Monoclinic Cs3Rb3B2As4 from first principles

The starting structure is that of Rb3BAs2 (C2/c), with half of the Rb replaced by Cs in one ordered arrangement.

PBEsol: plane-wave DFT (our DFT code), gave the structure
PBE0@PBE: hybrid DFT (GPAW), at the PBEsol geometry
PET-OMAD-S: machine-learned potential, relaxed for itself
r2SCAN+D4: meta-GGA DFT (our DFT code), relaxed for itself

Computing times, on virtual CPUs of a shared Intel Xeon (Granite Rapids) server
Method | k-points | One run
PBEsol (our DFT code) | 4×4×3 | 2.8 min on 1 CPU
r2SCAN+D4 (our DFT code) | 4×4×3 | 2 min on 1 CPU
PBE0@PBE (GPAW) | 2×2×2 | not given
PET-OMAD-S | n/a | under 1 s on 1 CPU
One run is the wall time to compute the 12-atom cell from scratch, at fixed geometry with those k-points, plus any analysis of its bands, orbitals and charges, which differs between methods.

The PBE0@PBE k-mesh misses a band edge, which was reached by a step of 0.18 eV along the PBEsol bands.

The crystal is monoclinic, C2 (No. 5), with a = 9.790 Å, b = 9.575 Å, c = 9.748 Å, β = 110.7°. Its sites are B 2b (0, 0.790, 1/2), 2a (0, 0.215, 0); As 4c (0.367, 0.285, 0.599), 4c (0.381, 0.717, 0.114); Rb 2b (0, 0.149, 1/2), 4c (0.207, 0.444, 0.232); Cs 2a (0, 0.846, 0), 4c (0.300, 0.054, 0.267).

Property | Method and value
Band gap (eV) | PBEsol gives 1.47, PBE0@PBE gives 2.87, r2SCAN+D4 gives 1.88
Formation energy (eV/atom) | PBEsol gives −0.330, PET-OMAD-S gives −0.321
Volume per atom (Å³) | PBEsol gives 35.62, PET-OMAD-S gives 35.70, r2SCAN+D4 gives 36.82
Mean static permittivity | PBEsol gives 9.9
Bulk modulus (GPa) | PBEsol gives 16, PET-OMAD-S gives 15
Harmonic-mean electron mass (m_e) | PBEsol gives 0.443
Mean electronic permittivity | PBEsol gives 4.94
Shear modulus (GPa) | PBEsol gives 7, PET-OMAD-S gives 7
Debye temperature from elasticity (K) | PBEsol gives 133, PET-OMAD-S gives 137

In PBEsol the gap is indirect; the valence edge is mainly As p.

At 0 K, PBEsol finds no imaginary vibration at the zone centre.